Relaxed structures: Mg2GeSiO6

In Mg2GeSiO6, every Ge atom was replaced by Ti, Sn or Hf. Each began in the structure of Mg2GeSiO6, and the atoms and the lattice relaxed within its symmetry.

Mg2SnSiO6 (R3), held on the lattice of Mg2GeSiO6, relaxed in PBEsol:
{"group": "R3", "cell": {"a": 4.86, "c": 13.65}, "sites": [["Mg", "3a", 0, 0, 0.3518], ["Mg", "3a", 0, 0, 0.6404], ["O", "9b", 0.0112, 0.6297, 0.5807], ["O", "9b", 0.0607, 0.3726, 0.4244], ["Si", "3a", 0, 0, 0.8464], ["Sn", "3a", 0, 0, 0.1462]]}
